CoMn2Ni6 (C2/m)

This crystal was built from FePd2Ni6 (C2/m) by replacing Fe by Co, then replacing Pd by Mn.

The geometry is from PBEsol (VASP, 500 eV cutoff) under symmetry constraints. Single-point runs followed with r2SCAN (VASP). Values from the machine-learned potential SevenNet-0 follow a separate relaxation.

Computing times, on virtual CPUs of a shared Intel Xeon server
Method | k-points | One run
PBEsol (VASP) | 9×9×6 | not given
r2SCAN (VASP) | 9×9×6 | not given
SevenNet-0 | n/a | under 1 s on 1 CPU
PBEsol+DMFT (w2dynamics) | 10×6×10 | 17 min on 16 CPUs
One run is the wall time to compute the 9-atom cell from scratch, at fixed geometry with those k-points, plus any analysis of its bands, orbitals and charges, which differs between methods. DMFT's k-points and times are for primitive cells, which can have fewer atoms, and one run covers its bands and all the iterations of its loop.

The formation energy's elemental references include antiferromagnetic fcc Mn. The density of states is a broadened average over interpolated bands, and can be 20% or more from the value at the Fermi level itself. The spins were started parallel, and another order may lie lower.

The crystal is monoclinic (C2/m). Its primitive cell in POSCAR format:
CoMn2Ni6
1.0
5.2989 -1.7229 -0.0035
5.2989 1.7229 -0.0035
-1.7748 0 5.2626
Co Ni Mn
1 6 2
Direct
0 0 0
0.1112 0.1112 0.6669
0.8888 0.8888 0.3331
0.2226 0.2226 0.3315
0.7774 0.7774 0.6685
0.3314 0.3314 0.9981
0.6686 0.6686 0.0019
0.4435 0.4435 0.6766
0.5565 0.5565 0.3234

At 0 K, SevenNet-0 finds no imaginary vibration in a supercell of 72 atoms.

Formation energy (eV/atom): PBEsol gives −0.009, SevenNet-0 gives 0.004
Spin moment per atom (μB): PBEsol gives 1.08, r2SCAN gives 1.40
Volume per atom (Å³): PBEsol gives 10.67, SevenNet-0 gives 11.10
Bulk modulus (GPa): SevenNet-0 gives 147
Density of states at E_F (states/eV per atom): PBEsol gives 1.40, r2SCAN gives 0.68

It has no band gap in PBEsol, and the states at the Fermi level are mainly Ni d and Mn d. Dynamical mean-field theory (PBEsol+DMFT in w2dynamics; U = 7.3 eV and J = 0.88 eV on Co d; U = 6 eV and J = 0.76 eV on Mn d; U = 8.5 eV and J = 0.93 eV on Ni d) describes the paramagnet at 600 K. Such results depend on U and J. The paramagnet is a metal whose carriers scatter off the localised d electrons of Mn, so no mass enhancement is given. It has unscreened d moments of up to 3.1 μB.